Relaxed structures: Al5B2P2As5

Biaxial strain was applied to Al5B2P2As5 in the (0001) plane. Positive strain is tensile. Indices refer to the conventional cell of the ordered crystal (R3m). The atoms and the rest of the lattice relaxed, so that the only stress is the imposed one.

Al5B2P2As5 (R3m), +1% biaxial strain in the (0001) plane, relaxed in r2SCAN (VASP):
{"group": "R3m", "cell": {"a": 3.838, "c": 65.599}, "sites": [["Al", "3a", 0, 0, 0.1481], ["Al", "3a", 0, 0, 0.2799], ["Al", "3a", 0, 0, 0.4332], ["Al", "3a", 0, 0, 0.7154], ["Al", "3a", 0, 0, 0.9977], ["As", "3a", 0, 0, 0.0348], ["As", "3a", 0, 0, 0.3171], ["As", "3a", 0, 0, 0.5994], ["As", "3a", 0, 0, 0.7526], ["As", "3a", 0, 0, 0.8912], ["B", "3a", 0, 0, 0.5676], ["B", "3a", 0, 0, 0.8598], ["P", "3a", 0, 0, 0.1842], ["P", "3a", 0, 0, 0.4692]]}

Al5B2P2As5 (R3m), +1% biaxial strain in the (0001) plane, relaxed in PBEsol (VASP):
{"group": "R3m", "cell": {"a": 3.826, "c": 65.719}, "sites": [["Al", "3a", 0, 0, 0.0024], ["Al", "3a", 0, 0, 0.2844], ["Al", "3a", 0, 0, 0.5665], ["Al", "3a", 0, 0, 0.7203], ["Al", "3a", 0, 0, 0.8516], ["As", "3a", 0, 0, 0.1089], ["As", "3a", 0, 0, 0.2473], ["As", "3a", 0, 0, 0.4011], ["As", "3a", 0, 0, 0.6832], ["As", "3a", 0, 0, 0.9652], ["B", "3a", 0, 0, 0.1403], ["B", "3a", 0, 0, 0.4327], ["P", "3a", 0, 0, 0.5306], ["P", "3a", 0, 0, 0.8155]]}

Al5B2P2As5 (R3m), +2% biaxial strain in the (0001) plane, relaxed in r2SCAN (VASP):
{"group": "R3m", "cell": {"a": 3.876, "c": 65.322}, "sites": [["Al", "3a", 0, 0, 0.0024], ["Al", "3a", 0, 0, 0.2847], ["Al", "3a", 0, 0, 0.567], ["Al", "3a", 0, 0, 0.7201], ["Al", "3a", 0, 0, 0.8522], ["As", "3a", 0, 0, 0.1088], ["As", "3a", 0, 0, 0.2473], ["As", "3a", 0, 0, 0.4004], ["As", "3a", 0, 0, 0.6827], ["As", "3a", 0, 0, 0.965], ["B", "3a", 0, 0, 0.1403], ["B", "3a", 0, 0, 0.4323], ["P", "3a", 0, 0, 0.5308], ["P", "3a", 0, 0, 0.8159]]}

Al5B2P2As5 (R3m), +2% biaxial strain in the (0001) plane, relaxed in PBEsol (VASP):
{"group": "R3m", "cell": {"a": 3.864, "c": 65.411}, "sites": [["Al", "3a", 0, 0, 0.1482], ["Al", "3a", 0, 0, 0.2797], ["Al", "3a", 0, 0, 0.4333], ["Al", "3a", 0, 0, 0.7154], ["Al", "3a", 0, 0, 0.9976], ["As", "3a", 0, 0, 0.0349], ["As", "3a", 0, 0, 0.317], ["As", "3a", 0, 0, 0.5991], ["As", "3a", 0, 0, 0.7528], ["As", "3a", 0, 0, 0.8911], ["B", "3a", 0, 0, 0.5673], ["B", "3a", 0, 0, 0.8596], ["P", "3a", 0, 0, 0.1844], ["P", "3a", 0, 0, 0.4694]]}

Al5B2P2As5 (R3m), +3% biaxial strain in the (0001) plane, relaxed in r2SCAN (VASP):
{"group": "R3m", "cell": {"a": 3.914, "c": 65.052}, "sites": [["Al", "3a", 0, 0, 0.0025], ["Al", "3a", 0, 0, 0.2848], ["Al", "3a", 0, 0, 0.5671], ["Al", "3a", 0, 0, 0.7201], ["Al", "3a", 0, 0, 0.8523], ["As", "3a", 0, 0, 0.1088], ["As", "3a", 0, 0, 0.2472], ["As", "3a", 0, 0, 0.4003], ["As", "3a", 0, 0, 0.6826], ["As", "3a", 0, 0, 0.9649], ["B", "3a", 0, 0, 0.1403], ["B", "3a", 0, 0, 0.4323], ["P", "3a", 0, 0, 0.5308], ["P", "3a", 0, 0, 0.816]]}

Al5B2P2As5 (R3m), +3% biaxial strain in the (0001) plane, relaxed in PBEsol (VASP):
{"group": "R3m", "cell": {"a": 3.902, "c": 65.108}, "sites": [["Al", "3a", 0, 0, 0.0025], ["Al", "3a", 0, 0, 0.2847], ["Al", "3a", 0, 0, 0.5668], ["Al", "3a", 0, 0, 0.7204], ["Al", "3a", 0, 0, 0.852], ["As", "3a", 0, 0, 0.1089], ["As", "3a", 0, 0, 0.2471], ["As", "3a", 0, 0, 0.4007], ["As", "3a", 0, 0, 0.6828], ["As", "3a", 0, 0, 0.9649], ["B", "3a", 0, 0, 0.1404], ["B", "3a", 0, 0, 0.4326], ["P", "3a", 0, 0, 0.5305], ["P", "3a", 0, 0, 0.8156]]}

Al5B2P2As5 (R3m), +3% biaxial strain in the (0001) plane, other dimensions held, relaxed in r2SCAN (VASP):
{"group": "R3m", "cell": {"a": 3.914, "c": 65.897}, "sites": [["Al", "3a", 0, 0, 0.0024], ["Al", "3a", 0, 0, 0.2847], ["Al", "3a", 0, 0, 0.567], ["Al", "3a", 0, 0, 0.7201], ["Al", "3a", 0, 0, 0.8522], ["As", "3a", 0, 0, 0.1088], ["As", "3a", 0, 0, 0.2473], ["As", "3a", 0, 0, 0.4004], ["As", "3a", 0, 0, 0.6827], ["As", "3a", 0, 0, 0.965], ["B", "3a", 0, 0, 0.1402], ["B", "3a", 0, 0, 0.4322], ["P", "3a", 0, 0, 0.5309], ["P", "3a", 0, 0, 0.816]]}

Al5B2P2As5 (R3m), +3% biaxial strain in the (0001) plane, other dimensions held, relaxed in PBEsol (VASP):
{"group": "R3m", "cell": {"a": 3.902, "c": 65.98}, "sites": [["Al", "3a", 0, 0, 0.0025], ["Al", "3a", 0, 0, 0.2846], ["Al", "3a", 0, 0, 0.5667], ["Al", "3a", 0, 0, 0.7204], ["Al", "3a", 0, 0, 0.8519], ["As", "3a", 0, 0, 0.1089], ["As", "3a", 0, 0, 0.2472], ["As", "3a", 0, 0, 0.4008], ["As", "3a", 0, 0, 0.6829], ["As", "3a", 0, 0, 0.9651], ["B", "3a", 0, 0, 0.1402], ["B", "3a", 0, 0, 0.4325], ["P", "3a", 0, 0, 0.5306], ["P", "3a", 0, 0, 0.8156]]}
